Tetragonal EuMn4Al8 from first principles

The starting structure is that of TmMn4Al8 (I4/mmm), with Tm replaced by Eu.

Method
VASP relaxed the atoms and the lattice in PBE+U, with PBE PAW potentials (Al, Mn_pv, Eu), a 520 eV cutoff, Gaussian smearing of 0.1 eV, U = 6 eV on Eu f and 5×3×3 k-points along the computed cell's own vectors. The spins are collinear and spin–orbit coupling is left out, so no moment has an orbital part. An atom's moment is the part within a sphere round it, so the atoms' moments needn't add up to the cell's. In a test, such moments on V to Ni lay typically 0.2 to 0.4 μB from measured ordered moments. In a test, a search of spin orders like the one below ended with antiparallel spins for three in four known antiferromagnets, and with parallel ones for seven in eight ferromagnets.

Computing times, on virtual CPUs of a shared Intel Xeon server
Method | k-points | Work | Runs | Total CPU time
PBE+U (VASP) | 5×3×3 | 1 cell of 26 atoms, relaxed | 10 | 31 h
A total includes any relaxation, mostly from another method's geometry, and further runs for band edges, spin states, other properties or references, whose cells and meshes can differ.

The PBE+U formation energy is against the pure elements, each relaxed by the same method, and has no fitted corrections. In a test on known compounds, such values lay typically 0.05 eV per atom from measured enthalpies, and over 0.18 in one case of ten. It doesn't show whether the crystal is stable against other compounds.

Structure
The crystal is tetragonal (I4/mmm). Its 26-atom cell in extended XYZ format, in Å:
26
Lattice="0 0 5.0649 0 8.9516 0 -8.9516 0 0" pbc="T T T"
Al 0 3.051 0
Al 0 5.901 0
Al -3.051 0 0
Al -5.901 0 0
Al -4.476 2.474 0
Al 0 2.002 2.532
Al -6.95 0 2.532
Al -6.478 4.476 0
Al -4.476 7.527 2.532
Al -4.476 1.425 2.532
Al -7.527 4.476 2.532
Al -1.425 4.476 2.532
Al 0 6.95 2.532
Al -4.476 6.478 0
Al -2.474 4.476 0
Al -2.002 0 2.532
Mn -6.714 2.238 3.799
Mn -6.714 2.238 1.266
Mn -6.714 6.714 1.266
Mn -2.238 2.238 1.266
Mn -2.238 6.714 1.266
Mn -2.238 6.714 3.799
Mn -2.238 2.238 3.799
Mn -6.714 6.714 3.799
Eu 0 0 0
Eu -4.476 4.476 2.532

Spin moments in μB, in the same order of atoms:
PBE+U: 0.00 0.00 0.00 0.00 0.00 0.00 0.00 0.00 0.00 0.00 0.00 0.00 0.00 0.00 0.00 0.00 2.05 −2.05 2.05 2.05 −2.05 2.05 −2.05 −2.05 6.66 −6.66

Results
Property | Method and value
Net spin moment of the 26-atom cell | PBE+U gives 0.00 μB
Formation energy | PBE+U gives −0.253 eV/atom
Volume | PBE+U gives 15.61 Å³ per atom

In PBE+U the state given has antiparallel spins that cancel, and no gap or one of under 0.1 eV. Its spins started with sizes of 4 μB on Mn and 7 μB on Eu. The cell was doubled to hold this order. The crystal was first relaxed from a start with the spin of Eu opposed to those of the 3d metals, and two other patterns of signs were then tried at that geometry. The lower lay 3 meV per atom of Eu or Mn below the first state, so it was relaxed in its turn and is the one given. The first had antiparallel spins that don't cancel, with a net moment of 3.29 μB for this cell. So small a difference leaves the true order open. The relaxation kept the symmetry of the atoms and their starting spins. Any distortions of under 0.02 Å were then averaged out.